Relaxed structures: Ag3CuCl4

Biaxial strain was applied to Ag3CuCl4 in the (100) plane. Positive strain is tensile. Indices refer to the conventional cell of the ordered crystal (I-42m). The atoms and the rest of the lattice relaxed, so that the only stress is the imposed one.

Ag3CuCl4 (I-42m), relaxed in r2SCAN+rVV10 (our DFT code):
{"group": "I-42m", "cell": {"a": 5.852, "c": 11.238}, "sites": [["Ag", "2a", 0, 0, 0], ["Ag", "4d", 0, 0.5, 0.25], ["Cl", "8i", 0.2296, 0.2296, 0.615], ["Cu", "2b", 0, 0, 0.5]]}

Ag3CuCl4 (I-42m), +1.2% biaxial strain in the (100) plane, relaxed in HSE06 (our DFT code):
{"group": "I222", "cell": {"a": 5.782, "b": 5.976, "c": 11.881}, "sites": [["Ag", "2a", 0, 0, 0], ["Ag", "4j", 0, 0.5, 0.2509], ["Cl", "8k", 0.2313, 0.2308, 0.6163], ["Cu", "2c", 0, 0, 0.5]]}

Ag3CuCl4 (I-42m), +1.2% biaxial strain in the (100) plane, relaxed in PBEsol (our DFT code):
{"group": "I222", "cell": {"a": 5.61, "b": 5.808, "c": 11.558}, "sites": [["Ag", "2a", 0, 0, 0], ["Ag", "4j", 0, 0.5, 0.2522], ["Cl", "8k", 0.231, 0.2287, 0.6156], ["Cu", "2c", 0, 0, 0.5]]}

Ag3CuCl4 (I-42m), +1.2% biaxial strain in the (100) plane, relaxed in r2SCAN (our DFT code):
{"group": "I222", "cell": {"a": 5.704, "b": 5.91, "c": 11.705}, "sites": [["Ag", "2a", 0, 0, 0], ["Ag", "4j", 0, 0.5, 0.2522], ["Cl", "8k", 0.2302, 0.228, 0.6152], ["Cu", "2c", 0, 0, 0.5]]}

Ag3CuCl4 (I-42m), +1.2% biaxial strain in the (100) plane, relaxed in r2SCAN+rVV10 (our DFT code):
{"group": "I222", "cell": {"a": 5.69, "b": 5.905, "c": 11.45}, "sites": [["Ag", "2a", 0, 0, 0], ["Ag", "4j", 0, 0.5, 0.2542], ["Cl", "8k", 0.232, 0.227, 0.6152], ["Cu", "2c", 0, 0, 0.5]]}

Ag3CuCl4 (I-42m), +2.4% biaxial strain in the (100) plane, relaxed in HSE06 (our DFT code):
{"group": "I222", "cell": {"a": 5.658, "b": 6.047, "c": 12.022}, "sites": [["Ag", "2a", 0, 0, 0], ["Ag", "4j", 0, 0.5, 0.2512], ["Cl", "8k", 0.231, 0.2309, 0.6164], ["Cu", "2c", 0, 0, 0.5]]}

Ag3CuCl4 (I-42m), +2.4% biaxial strain in the (100) plane, relaxed in PBEsol (our DFT code):
{"group": "I222", "cell": {"a": 5.478, "b": 5.877, "c": 11.695}, "sites": [["Ag", "2a", 0, 0, 0], ["Ag", "4j", 0, 0.5, 0.2541], ["Cl", "8k", 0.2319, 0.2278, 0.6157], ["Cu", "2c", 0, 0, 0.5]]}

Ag3CuCl4 (I-42m), +2.4% biaxial strain in the (100) plane, relaxed in r2SCAN (our DFT code):
{"group": "I222", "cell": {"a": 5.565, "b": 5.98, "c": 11.844}, "sites": [["Ag", "2a", 0, 0, 0], ["Ag", "4j", 0, 0.5, 0.254], ["Cl", "8k", 0.231, 0.2271, 0.6154], ["Cu", "2c", 0, 0, 0.5]]}

Ag3CuCl4 (I-42m), +2.4% biaxial strain in the (100) plane, relaxed in r2SCAN+rVV10 (our DFT code):
{"group": "I222", "cell": {"a": 5.539, "b": 5.975, "c": 11.586}, "sites": [["Ag", "2a", 0, 0, 0], ["Ag", "4j", 0, 0.5, 0.2594], ["Cl", "8k", 0.2354, 0.2238, 0.6155], ["Cu", "2c", 0, 0, 0.5]]}

Ag3CuCl4 (I-42m), +3.6% biaxial strain in the (100) plane, relaxed in HSE06 (our DFT code):
{"group": "I222", "cell": {"a": 5.53, "b": 6.118, "c": 12.163}, "sites": [["Ag", "2a", 0, 0, 0], ["Ag", "4j", 0, 0.5, 0.2515], ["Cl", "8k", 0.2307, 0.231, 0.6165], ["Cu", "2c", 0, 0, 0.5]]}

Ag3CuCl4 (I-42m), +3.6% biaxial strain in the (100) plane, relaxed in PBEsol (our DFT code):
{"group": "I222", "cell": {"a": 5.344, "b": 5.945, "c": 11.832}, "sites": [["Ag", "2a", 0, 0, 0], ["Ag", "4j", 0, 0.5, 0.2555], ["Cl", "8k", 0.2326, 0.227, 0.6158], ["Cu", "2c", 0, 0, 0.5]]}

Ag3CuCl4 (I-42m), +3.6% biaxial strain in the (100) plane, relaxed in r2SCAN (our DFT code):
{"group": "I222", "cell": {"a": 5.422, "b": 6.05, "c": 11.982}, "sites": [["Ag", "2a", 0, 0, 0], ["Ag", "4j", 0, 0.5, 0.2552], ["Cl", "8k", 0.2316, 0.2265, 0.6155], ["Cu", "2c", 0, 0, 0.5]]}

Ag3CuCl4 (I-42m), +3.6% biaxial strain in the (100) plane, relaxed in r2SCAN+rVV10 (our DFT code):
{"group": "I222", "cell": {"a": 5.381, "b": 6.045, "c": 11.722}, "sites": [["Ag", "2a", 0, 0, 0], ["Ag", "4j", 0, 0.5, 0.2629], ["Cl", "8k", 0.2381, 0.2216, 0.6158], ["Cu", "2c", 0, 0, 0.5]]}

Ag3CuCl4 (I-42m), +3.6% biaxial strain in the (100) plane, other dimensions held, relaxed in HSE06 (our DFT code):
{"group": "I222", "cell": {"a": 5.905, "b": 6.118, "c": 12.163}, "sites": [["Ag", "2a", 0, 0, 0], ["Ag", "4j", 0, 0.5, 0.2505], ["Cl", "8k", 0.2308, 0.2309, 0.6163], ["Cu", "2c", 0, 0, 0.5]]}

Ag3CuCl4 (I-42m), +3.6% biaxial strain in the (100) plane, other dimensions held, relaxed in PBEsol (our DFT code):
{"group": "I222", "cell": {"a": 5.739, "b": 5.945, "c": 11.832}, "sites": [["Ag", "2a", 0, 0, 0], ["Ag", "4j", 0, 0.5, 0.2511], ["Cl", "8k", 0.2295, 0.2289, 0.6153], ["Cu", "2c", 0, 0, 0.5]]}

Ag3CuCl4 (I-42m), +3.6% biaxial strain in the (100) plane, other dimensions held, relaxed in r2SCAN (our DFT code):
{"group": "I222", "cell": {"a": 5.84, "b": 6.05, "c": 11.982}, "sites": [["Ag", "2a", 0, 0, 0], ["Ag", "4j", 0, 0.5, 0.251], ["Cl", "8k", 0.2287, 0.2283, 0.615], ["Cu", "2c", 0, 0, 0.5]]}

Ag3CuCl4 (I-42m), +3.6% biaxial strain in the (100) plane, other dimensions held, relaxed in r2SCAN+rVV10 (our DFT code):
{"group": "I222", "cell": {"a": 5.835, "b": 6.045, "c": 11.722}, "sites": [["Ag", "2a", 0, 0, 0], ["Ag", "4j", 0, 0.5, 0.2514], ["Cl", "8k", 0.2294, 0.2284, 0.615], ["Cu", "2c", 0, 0, 0.5]]}

Ag3CuCl4 (I-42m), +3.6% biaxial strain in the (100) plane, other dimensions held, relaxed in TM (VASP):
{"group": "I222", "cell": {"a": 5.852, "b": 6.063, "c": 11.72}, "sites": [["Ag", "2a", 0, 0, 0], ["Ag", "4j", 0, 0.5, 0.252], ["Cl", "8k", 0.2297, 0.228, 0.6148], ["Cu", "2c", 0, 0, 0.5]]}
